Relaxed structures: Y2Au3AgGa4

One point defect at a time was put into Y2Au3AgGa4: Au-on-Y antisite; Y interstitial. The perfect cell has 30 atoms. Its lattice was held, and the atoms relaxed.

Y2Au3AgGa4 (P-4m2), relaxed in r2SCAN:
{"group": "P-4m2", "cell": {"a": 4.257, "c": 10.777}, "sites": [["Ag", "1a", 0, 0, 0], ["Au", "1b", 0.5, 0.5, 0], ["Au", "2g", 0, 0.5, 0.3653], ["Ga", "1c", 0.5, 0.5, 0.5], ["Ga", "1d", 0, 0, 0.5], ["Ga", "2g", 0, 0.5, 0.1366], ["Y", "2g", 0, 0.5, 0.7501]]}

Y2Au3AgGa4 (P-4m2), relaxed in PBEsol:
{"group": "P-4m2", "cell": {"a": 4.168, "c": 11.007}, "sites": [["Ag", "1a", 0, 0, 0], ["Au", "1b", 0.5, 0.5, 0], ["Au", "2g", 0, 0.5, 0.3607], ["Ga", "1c", 0.5, 0.5, 0.5], ["Ga", "1d", 0, 0, 0.5], ["Ga", "2g", 0, 0.5, 0.1376], ["Y", "2g", 0, 0.5, 0.7512]]}

A neutral Au-on-Y antisite in Y2Au3AgGa4 (P-4m2), 30-atom cell, relaxed in r2SCAN:
30
Lattice="4.257 4.257 0 -8.5139 4.257 0 0 0 10.7772" pbc="T T T"
Ag -4.257 4.257 0.127
Au -2.128 6.385 0.214
Ga -2.072 4.151 1.546
Ga 2.128 4.257 1.483
Ga -6.442 4.363 1.546
Au 0 2.128 1.894
Y -4.239 6.384 2.727
Y -0.018 6.387 2.727
Au 2.128 4.257 3.929
Au -6.347 4.234 4.009
Au -2.167 4.28 4.009
Ga -2.182 2.114 5.399
Ga 0.006 4.304 5.387
Ga -6.332 6.4 5.399
Ga -4.263 8.467 5.387
Ga -4.257 4.257 5.504
Ga -2.128 6.385 5.484
Au 0 2.128 6.734
Au -4.251 6.394 6.94
Au -0.006 6.377 6.94
Y 2.128 4.257 8.033
Y -2.141 4.243 8.127
Y -6.373 4.271 8.127
Ga 0 2.128 9.197
Ga -4.157 6.337 9.384
Ga -0.1 6.434 9.384
Ag 0 0.002 10.723
Au -2.162 2.112 10.676
Ag 0 4.255 10.723
Au -6.352 6.402 10.676

A neutral Au-on-Y antisite in Y2Au3AgGa4 (P-4m2), 30-atom cell, relaxed in PBEsol:
30
Lattice="4.1676 4.1676 0 -8.3352 4.1676 0 0 0 11.0071" pbc="T T T"
Ag -4.168 4.168 0.127
Au -2.084 6.251 0.229
Ga 2.084 4.168 1.538
Ga -2.022 4.046 1.586
Ga -6.314 4.289 1.586
Au 0 2.084 1.979
Y -0.02 6.248 2.761
Y -4.148 6.255 2.761
Au -6.237 4.173 4.039
Au -2.098 4.162 4.039
Au 2.084 4.168 3.982
Ga -2.148 2.068 5.53
Ga 0.005 4.222 5.516
Ga -6.187 6.267 5.53
Ga -4.173 8.28 5.516
Ga -4.168 4.168 5.584
Ga -2.084 6.251 5.555
Au 0 2.084 6.93
Au -4.137 6.242 7.127
Au -0.031 6.261 7.127
Y 2.084 4.168 8.2
Y -2.096 4.146 8.319
Y -6.239 4.189 8.319
Ga 0 2.084 9.389
Ga -4.061 6.209 9.568
Ga -0.106 6.294 9.568
Au -2.111 2.061 10.901
Au -6.224 6.274 10.901
Ag -0.003 0.009 10.953
Ag 0.003 4.158 10.953

A neutral Y interstitial in Y2Au3AgGa4 (P-4m2), 30-atom cell, relaxed in r2SCAN:
31
Lattice="4.257 4.257 0 -8.5139 4.257 0 0 0 10.7772" pbc="T T T"
Ag -4.41 4.332 0.535
Y -1.071 0.884 0.904
Au -2.098 6.117 0.926
Ga 1.208 3.091 1.504
Ga -1.77 3.733 1.648
Ga -6.647 4.709 1.844
Y -4.16 2.19 2.894
Y -4.173 6.459 3.004
Au 2.211 4.345 3.618
Y -0.001 2.155 3.707
Au -2.005 4.379 4.121
Au -6.215 4.334 4.257
Ga 2.377 2.394 5.447
Ga -2.228 2.083 5.536
Ga 0.248 4.523 5.483
Ga -4.266 8.445 5.496
Ga -4.056 4.223 5.551
Ga -1.839 6.457 5.571
Au 0.111 2.231 6.725
Au -4.022 6.41 6.927
Au -4.085 2.214 7.285
Y -6.248 4.528 7.67
Y -1.855 4.274 7.798
Y 2.325 4.291 8.097
Ga 0.116 2.095 9.222
Ga -3.784 5.957 9.356
Ga -0.846 6.702 9.543
Au -2.558 2.595 10.028
Ag -7.395 4.009 10.252
Au -5.978 6.649 10.308
Ag 0.047 4.446 10.452

A neutral Y interstitial in Y2Au3AgGa4 (P-4m2), 30-atom cell, relaxed in PBEsol:
31
Lattice="4.1676 4.1676 0 -8.3352 4.1676 0 0 0 11.0071" pbc="T T T"
Ag -4.307 4.207 0.692
Y -1.12 0.886 0.912
Au -2.008 6.074 0.913
Ga 1.122 3.02 1.521
Ga -1.693 3.707 1.736
Ga -6.588 4.561 1.836
Y -4.071 2.136 2.998
Y -4.077 6.316 3.024
Au 2.167 4.221 3.683
Y 0.028 2.078 3.776
Au -1.976 4.276 4.202
Au -6.066 4.219 4.263
Ga -2.155 2.041 5.635
Ga 0.25 4.412 5.587
Ga -5.963 6.47 5.572
Ga -4.144 8.235 5.611
Ga -3.987 4.223 5.697
Ga -1.86 6.329 5.694
Au 0.134 2.165 6.87
Au -3.938 6.333 7.249
Au -3.997 2.199 7.395
Y -1.771 4.19 7.897
Y -6.126 4.438 7.853
Y 2.263 4.227 8.279
Ga 0.103 2.072 9.402
Ga -3.679 5.584 9.625
Ga -0.797 6.615 9.697
Au -2.45 2.701 10.246
Ag -7.383 3.865 10.387
Au -5.857 6.467 10.545
Ag 0.08 4.401 10.657
